Relaxed structures: AgTcO4

In AgTcO4, a fraction x of the Tc atoms was replaced by Re. Every composition used one cell of 12 atoms with 2 of these sites, and the atoms and the lattice relaxed.

AgTcO4 (I41/a), relaxed in PBE (our DFT code):
{"group": "I4_1/a", "origin": 2, "cell": {"a": 5.495, "c": 11.618}, "sites": [["Ag", "4b", 0, 0.25, 0.625], ["O", "16f", 0.1222, 0.0203, 0.2097], ["Tc", "4a", 0, 0.25, 0.125]]}

AgTcO4 (I41/a), relaxed in PW91 (SIESTA):
{"group": "I4_1/a", "origin": 2, "cell": {"a": 5.317, "c": 11.853}, "sites": [["Ag", "4b", 0, 0.25, 0.625], ["O", "16f", 0.1363, 0.0141, 0.2075], ["Tc", "4a", 0, 0.25, 0.125]]}

Ag2ReTcO8 (I-4), relaxed in PW91 (SIESTA):
{"group": "I-4", "cell": {"a": 5.347, "c": 11.857}, "sites": [["Ag", "2a", 0, 0, 0], ["Ag", "2c", 0, 0.5, 0.25], ["O", "8g", 0.1358, 0.7642, 0.4169], ["O", "8g", 0.1363, 0.2663, 0.8327], ["Re", "2b", 0, 0, 0.5], ["Tc", "2d", 0, 0.5, 0.75]]}
